Relaxed structures: Cd2SSe

The amount of Ag in Cd2SSe was varied, by putting it in place of one Cd atom (site 2 of 6) in cells of 36 and 12 atoms. In each cell the atoms and the lattice relaxed.

Cd2SSe (P3m1), relaxed in r2SCAN (VASP):
{"group": "P3m1", "cell": {"a": 4.253, "c": 20.801}, "sites": [["Cd", "1a", 0, 0, 0.3323], ["Cd", "1a", 0, 0, 0.6654], ["Cd", "1a", 0, 0, 0.9988], ["Cd", "1b", "1/3", "2/3", 0.1586], ["Cd", "1b", "1/3", "2/3", 0.5057], ["Cd", "1b", "1/3", "2/3", 0.8391], ["S", "1a", 0, 0, 0.1217], ["S", "1b", "1/3", "2/3", 0.6283], ["S", "1b", "1/3", "2/3", 0.9617], ["Se", "1a", 0, 0, 0.46], ["Se", "1a", 0, 0, 0.7934], ["Se", "1b", "1/3", "2/3", 0.2867]]}

Cd2SSe (P3m1), relaxed in PW91 (SIESTA):
{"group": "P3m1", "cell": {"a": 4.292, "c": 21.013}, "sites": [["Cd", "1a", 0, 0, 0.3322], ["Cd", "1a", 0, 0, 0.6654], ["Cd", "1a", 0, 0, 0.999], ["Cd", "1b", "1/3", "2/3", 0.1585], ["Cd", "1b", "1/3", "2/3", 0.506], ["Cd", "1b", "1/3", "2/3", 0.8394], ["S", "1a", 0, 0, 0.1215], ["S", "1b", "1/3", "2/3", 0.6283], ["S", "1b", "1/3", "2/3", 0.9618], ["Se", "1a", 0, 0, 0.4599], ["Se", "1a", 0, 0, 0.7934], ["Se", "1b", "1/3", "2/3", 0.2864]]}

Ag substituting for Cd (site 2 of 6) in Cd2SSe (P3m1), 5.56% Ag, spin-polarized, relaxed in r2SCAN (VASP):
{"group": "P31m", "cell": {"a": 7.331, "c": 20.888}, "sites": [["Ag", "1a", 0, 0, 0.3336], ["Cd", "1a", 0, 0, 0.6652], ["Cd", "1a", 0, 0, 0.9993], ["Cd", "2b", "1/3", "2/3", 0.3321], ["Cd", "2b", "1/3", "2/3", 0.6659], ["Cd", "2b", "1/3", "2/3", 0.9991], ["Cd", "3c", 0, 0.3303, 0.5059], ["Cd", "3c", 0, 0.3329, 0.8394], ["Cd", "3c", 0, 0.3335, 0.1593], ["S", "1a", 0, 0, 0.1215], ["S", "2b", "1/3", "2/3", 0.1214], ["S", "3c", 0, 0.3332, 0.9614], ["S", "3c", 0, 0.334, 0.628], ["Se", "1a", 0, 0, 0.4584], ["Se", "1a", 0, 0, 0.7927], ["Se", "2b", "1/3", "2/3", 0.4592], ["Se", "2b", "1/3", "2/3", 0.7933], ["Se", "3c", 0, 0.3275, 0.2867]]}

Ag substituting for Cd (site 2 of 6) in Cd2SSe (P3m1), 5.56% Ag, spin-polarized, relaxed in PBEsol (VASP):
{"group": "P31m", "cell": {"a": 7.265, "c": 20.726}, "sites": [["Ag", "1a", 0, 0, 0.3336], ["Cd", "1a", 0, 0, 0.6652], ["Cd", "1a", 0, 0, 0.9995], ["Cd", "2b", "1/3", "2/3", 0.3317], ["Cd", "2b", "1/3", "2/3", 0.6658], ["Cd", "2b", "1/3", "2/3", 0.9993], ["Cd", "3c", 0, 0.33, 0.506], ["Cd", "3c", 0, 0.333, 0.8397], ["Cd", "3c", 0, 0.3336, 0.1595], ["S", "1a", 0, 0, 0.1216], ["S", "2b", "1/3", "2/3", 0.1215], ["S", "3c", 0, 0.3332, 0.9615], ["S", "3c", 0, 0.3338, 0.6279], ["Se", "1a", 0, 0, 0.4574], ["Se", "1a", 0, 0, 0.7927], ["Se", "2b", "1/3", "2/3", 0.4589], ["Se", "2b", "1/3", "2/3", 0.7931], ["Se", "3c", 0, 0.3258, 0.2869]]}

Ag substituting for Cd (site 2 of 6) in Cd2SSe (P3m1), 5.56% Ag, spin-polarized, relaxed in PW91 (SIESTA):
{"group": "P31m", "cell": {"a": 7.398, "c": 21.114}, "sites": [["Ag", "1a", 0, 0, 0.3344], ["Cd", "1a", 0, 0, 0.6652], ["Cd", "1a", 0, 0, 0.9996], ["Cd", "2b", "1/3", "2/3", 0.3318], ["Cd", "2b", "1/3", "2/3", 0.6661], ["Cd", "2b", "1/3", "2/3", 0.999], ["Cd", "3c", 0, 0.3309, 0.5065], ["Cd", "3c", 0, 0.3327, 0.8397], ["Cd", "3c", 0, 0.334, 0.1588], ["S", "1a", 0, 0, 0.1214], ["S", "2b", "1/3", "2/3", 0.1209], ["S", "3c", 0, 0.333, 0.9614], ["S", "3c", 0, 0.3341, 0.6283], ["Se", "1a", 0, 0, 0.4591], ["Se", "1a", 0, 0, 0.7927], ["Se", "2b", "1/3", "2/3", 0.4591], ["Se", "2b", "1/3", "2/3", 0.7933], ["Se", "3c", 0, 0.328, 0.2861]]}

Ag substituting for Cd (site 2 of 6) in Cd2SSe (P3m1), 16.7% Ag, relaxed in r2SCAN (VASP):
12
Lattice="4.201 0 0 -2.1005 3.6382 0 0 0 20.9432" pbc="T T T"
Cd 2.101 1.213 0.008
S 2.101 1.213 2.558
Cd 0 0 3.387
Se 0 0 6.038
Ag 2.101 1.213 6.937
Se 2.101 1.213 9.56
Cd 0 0 10.578
S 0 0 13.133
Cd 2.101 1.213 13.934
Se 2.101 1.213 16.599
Cd 0 0 17.59
S 0 0 20.138

Ag substituting for Cd (site 2 of 6) in Cd2SSe (P3m1), 16.7% Ag, relaxed in PBEsol (VASP):
12
Lattice="4.1638 0 0 -2.0819 3.606 0 0 0 20.7466" pbc="T T T"
Cd 2.082 1.202 0.017
S 2.082 1.202 2.543
Cd 0 0 3.369
Se 0 0 5.997
Ag 2.082 1.202 6.869
Se 2.082 1.202 9.448
Cd 0 0 10.468
S 0 0 13
Cd 2.082 1.202 13.796
Se 2.082 1.202 16.438
Cd 0 0 17.431
S 0 0 19.952

Ag substituting for Cd (site 2 of 6) in Cd2SSe (P3m1), 16.7% Ag, relaxed in PBE (ABINIT):
12
Lattice="4.2393 0 0 -2.1197 3.6714 0 0 0 21.1167" pbc="T T T"
Cd 2.12 1.224 0.01
S 2.12 1.224 2.577
Cd 0 0 3.41
Se 0 0 6.085
Ag 2.12 1.224 6.992
Se 2.12 1.224 9.642
Cd 0 0 10.665
S 0 0 13.241
Cd 2.12 1.224 14.047
Se 2.12 1.224 16.739
Cd 0 0 17.741
S 0 0 20.307

Ag substituting for Cd (site 2 of 6) in Cd2SSe (P3m1), 16.7% Ag, relaxed in PW91 (SIESTA):
12
Lattice="4.2402 0 0 -2.1201 3.6721 0 0 0 21.2184" pbc="T T T"
Cd 2.12 1.224 0
S 2.12 1.224 2.57
Cd 0 0 3.4
Se 0 0 6.079
Ag 2.12 1.224 7.042
Se 2.12 1.224 9.701
Cd 0 0 10.746
S 0 0 13.324
Cd 2.12 1.224 14.13
Se 2.12 1.224 16.822
Cd 0 0 17.83
S 0 0 20.398
